Relaxed structures: TiTaN2

In TiTaN2, every Ti atom was replaced by Cr or Zr. Each began in the structure of TiTaN2, and the atoms and the lattice relaxed within its symmetry.

TiTaN2 (P4/mmm), unstable to distortion according to a learned potential, relaxed in PBE (Quantum ESPRESSO):
{"group": "P4/mmm", "cell": {"a": 3.075, "c": 4.324}, "sites": [["N", "1b", 0, 0, 0.5], ["N", "1c", 0.5, 0.5, 0], ["Ta", "1d", 0.5, 0.5, 0.5], ["Ti", "1a", 0, 0, 0]]}

TiTaN2 (P4/mmm), unstable to distortion according to a learned potential, relaxed in AM05 (VASP):
{"group": "P4/mmm", "cell": {"a": 3.044, "c": 4.282}, "sites": [["N", "1b", 0, 0, 0.5], ["N", "1c", 0.5, 0.5, 0], ["Ta", "1d", 0.5, 0.5, 0.5], ["Ti", "1a", 0, 0, 0]]}

CrTaN2 (P4/mmm), spin-polarized, unstable to distortion according to a learned potential, relaxed in PBE (Quantum ESPRESSO):
{"group": "P4/mmm", "cell": {"a": 3.063, "c": 4.261}, "sites": [["Cr", "1a", 0, 0, 0], ["N", "1b", 0, 0, 0.5], ["N", "1c", 0.5, 0.5, 0], ["Ta", "1d", 0.5, 0.5, 0.5]]}

CrTaN2 (P4/mmm), spin-polarized, unstable to distortion according to a learned potential, relaxed in AM05 (VASP):
{"group": "P4/mmm", "cell": {"a": 3.025, "c": 4.214}, "sites": [["Cr", "1a", 0, 0, 0], ["N", "1b", 0, 0, 0.5], ["N", "1c", 0.5, 0.5, 0], ["Ta", "1d", 0.5, 0.5, 0.5]]}

ZrTaN2 (P4/mmm), unstable to distortion according to a learned potential, relaxed in PBE (Quantum ESPRESSO):
{"group": "P4/mmm", "cell": {"a": 3.181, "c": 4.497}, "sites": [["N", "1b", 0, 0, 0.5], ["N", "1c", 0.5, 0.5, 0], ["Ta", "1d", 0.5, 0.5, 0.5], ["Zr", "1a", 0, 0, 0]]}

ZrTaN2 (P4/mmm), unstable to distortion according to a learned potential, relaxed in AM05 (VASP):
{"group": "P4/mmm", "cell": {"a": 3.149, "c": 4.451}, "sites": [["N", "1b", 0, 0, 0.5], ["N", "1c", 0.5, 0.5, 0], ["Ta", "1d", 0.5, 0.5, 0.5], ["Zr", "1a", 0, 0, 0]]}

CrTaN2 (P4/mmm), held on the lattice of TiTaN2, spin-polarized, relaxed in PBE (Quantum ESPRESSO):
{"group": "P4/mmm", "cell": {"a": 3.075, "c": 4.324}, "sites": [["Cr", "1a", 0, 0, 0], ["N", "1b", 0, 0, 0.5], ["N", "1c", 0.5, 0.5, 0], ["Ta", "1d", 0.5, 0.5, 0.5]]}

CrTaN2 (P4/mmm), held on the lattice of TiTaN2, spin-polarized, relaxed in AM05 (VASP):
{"group": "P4/mmm", "cell": {"a": 3.044, "c": 4.282}, "sites": [["Cr", "1a", 0, 0, 0], ["N", "1b", 0, 0, 0.5], ["N", "1c", 0.5, 0.5, 0], ["Ta", "1d", 0.5, 0.5, 0.5]]}
